Crystal record: AgYS2 (Amm2)

This crystal was modelled from AgInS2 (Pmn21) by rearranging the Ag and In atoms into a pattern of space group Amm2, then replacing In by Al, then replacing Al by Y.

We optimised the atoms and lattice with plane-wave r2SCAN in VASP, keeping the symmetry. We then ran the hybrid HSE06 (VASP) on the result.

Computing times, on virtual CPUs of a shared Intel Xeon server
Method | k-points | One run
r2SCAN (VASP) | 5×5×4 | not given
r2SCAN (GPAW) | 5×5×4 | 20 min on 8 CPUs
r2SCAN (VASP, second run) | 5×5×4 | not given
TASK (VASP) | 5×5×4 | not given
HSE06 (VASP) | 3×3×2 | not given
HSEsol (VASP) | 3×3×2 | not given
One run is the wall time to compute the 16-atom cell from scratch, at fixed geometry with those k-points, plus any analysis of its bands, orbitals and charges, which differs between methods.

An atom moved by 0.9 Å as the cell relaxed, so its bonds may not be those that it was built with. The cell's proportions changed by 87% as it relaxed. A machine-learned potential finds that this structure, once disturbed, distorts and gains at least 11 meV per atom. The formation energy's elemental references include the S8 molecule.

The crystal is orthorhombic (Amm2). Its primitive cell in extended XYZ format, in Å:
16
Lattice="-5.3853 -0.02 -4.1302 5.3853 0.02 -4.1302 0.0306 -8.2336 0" pbc="T T T"
S 0.05 -4.895 -5.5
S -0.014 -4.895 -1.369
S -2.681 -3.099 -3.648
S 2.704 -3.079 -3.207
S 0.037 -1.283 -5.5
S -0.027 -1.283 -1.369
S -2.666 -7.216 -3.693
S 2.719 -7.196 -3.227
Ag -0.741 -7.208 -0.729
Ag 0.795 -7.203 -4.859
Ag 2.696 -0.892 -6.128
Ag 2.712 -5.266 -6.128
Y -2.689 -0.916 -5.536
Y 0.035 -3.089 -3.438
Y -0.012 -3.089 -7.568
Y -2.673 -5.282 -5.536

Method | Band gap (eV) | Formation energy (eV/atom) | Volume per atom (Å³) | Harmonic-mean electron mass (m_e)
r2SCAN | 1.92 | −1.544 | 22.89 | 0.538
HSE06 | 2.55 | n/a | n/a | n/a

In r2SCAN the gap is indirect; the valence edge is mainly S p and Ag d; the conduction edge is mainly Y d.

At 0 K, the machine-learned potential PET-OMat-S finds it unstable, with imaginary vibration at the zone centre (down to 32i cm⁻¹).